Relaxed structures: NiS

In NiS, every Ni atom was replaced by Mg, Cu or Pd. Each began in the structure of NiS, and the atoms and the lattice relaxed within its symmetry.

MgS (P63/mmc), relaxed in PBEsol (our DFT code):
{"group": "P6_3/mmc", "cell": {"a": 3.63, "c": 6.13}, "sites": [["Mg", "2a", 0, 0, 0], ["S", "2d", "1/3", "2/3", 0.75]]}

MgS (P63/mmc), relaxed in PBE (VASP):
{"group": "P6_3/mmc", "cell": {"a": 3.661, "c": 6.17}, "sites": [["Mg", "2a", 0, 0, 0], ["S", "2d", "1/3", "2/3", 0.75]]}

MgS (P63/mmc), relaxed in LDA (SIESTA):
{"group": "P6_3/mmc", "cell": {"a": 3.611, "c": 6.11}, "sites": [["Mg", "2a", 0, 0, 0], ["S", "2d", "1/3", "2/3", 0.75]]}

CuS (P63/mmc), unstable to distortion according to a learned potential, relaxed in PBEsol (our DFT code):
{"group": "P6_3/mmc", "cell": {"a": 3.552, "c": 5.197}, "sites": [["Cu", "2a", 0, 0, 0], ["S", "2d", "1/3", "2/3", 0.75]]}

CuS (P63/mmc), unstable to distortion according to a learned potential, relaxed in PBE (VASP):
{"group": "P6_3/mmc", "cell": {"a": 3.598, "c": 5.338}, "sites": [["Cu", "2a", 0, 0, 0], ["S", "2d", "1/3", "2/3", 0.75]]}

CuS (P63/mmc), unstable to distortion according to a learned potential, relaxed in LDA (SIESTA):
{"group": "P6_3/mmc", "cell": {"a": 3.532, "c": 5.147}, "sites": [["Cu", "2a", 0, 0, 0], ["S", "2d", "1/3", "2/3", 0.75]]}

PdS (P63/mmc), held on the lattice of NiS, relaxed in PBEsol (our DFT code):
{"group": "P6_3/mmc", "cell": {"a": 3.406, "c": 5.072}, "sites": [["Pd", "2a", 0, 0, 0], ["S", "2d", "1/3", "2/3", 0.75]]}

PdS (P63/mmc), held on the lattice of NiS, relaxed in PBE (VASP):
{"group": "P6_3/mmc", "cell": {"a": 3.45, "c": 5.192}, "sites": [["Pd", "2a", 0, 0, 0], ["S", "2d", "1/3", "2/3", 0.75]]}

PdS (P63/mmc), held on the lattice of NiS, relaxed in LDA (SIESTA):
{"group": "P6_3/mmc", "cell": {"a": 3.375, "c": 5.003}, "sites": [["Pd", "2a", 0, 0, 0], ["S", "2d", "1/3", "2/3", 0.75]]}
